Computed properties of CdAlInS2Te2 (C2)

CdAlInS2Te2 was built from CdGa2S2Te2 (C2; itself made from CdGa2S4 by substitution) by replacing 50% of the Ga by Al in an ordered pattern, then replacing Ga by In.

The geometry is from r2SCAN (VASP, 450 eV cutoff) under symmetry constraints. Single-point runs followed with the hybrid HSE06@PBE (GPAW). Values from PBEsol (GPAW) follow a separate relaxation.

Computing times, on virtual CPUs of a shared Intel Xeon server
Method | k-points | One run
r2SCAN (VASP) | 5×5×6 | not given
r2SCAN (GPAW) | 5×5×6 | 5.8 min on 4 CPUs
PBEsol (GPAW) | 5×5×6 | 3.1 min on 2 CPUs
TPSS (VASP) | 5×5×6 | not given
HSE06@PBE (GPAW) | 3×3×4 | 2.8 min on 2 CPUs
One run is the wall time to compute the 7-atom cell from scratch, at fixed geometry with those k-points, plus any analysis of its bands, orbitals and charges, which differs between methods.

Spin-orbit coupling is left out of the properties listed below, though the crystal holds Te. The formation energy's elemental references include the S8 molecule.

data_CdAlInS2Te2
_symmetry_space_group_name_H-M 'C2'
_symmetry_Int_Tables_number 5
_cell_length_a 8.423
_cell_length_b 11.037
_cell_length_c 6.056
_cell_angle_alpha 90
_cell_angle_beta 132.45
_cell_angle_gamma 90
loop_
_atom_site_label
_atom_site_fract_x
_atom_site_fract_y
_atom_site_fract_z
S1 0.2837 0.8601 0.0518
Al1 0 0.2648 0.5
In1 0 0.4929 0
Cd1 0 0.9861 0
Te1 0.2657 0.1429 0.4993

Al has 2 S at 2.26 and 2 Te at 2.61 Å; Cd has 2 S at 2.59 and 2 Te at 2.83 Å; In has 2 S at 2.52 and 2 Te at 2.78 Å.

Property | r2SCAN | HSE06@PBE | PBEsol
Band gap (eV) | 1.59 | 1.87 | 1.11
Formation energy (eV/atom) | −0.739 | n/a | −0.559
Volume per atom (Å³) | 29.67 | n/a | 28.37
Harmonic-mean electron mass (m_e) | 0.211 | n/a | n/a
Harmonic-mean hole mass (m_e) | 0.40 | n/a | n/a

In r2SCAN the gap is direct; the valence edge is mainly Te p.

At 0 K, the machine-learned potential PET-OMat-S finds no imaginary vibration in a supercell of 56 atoms.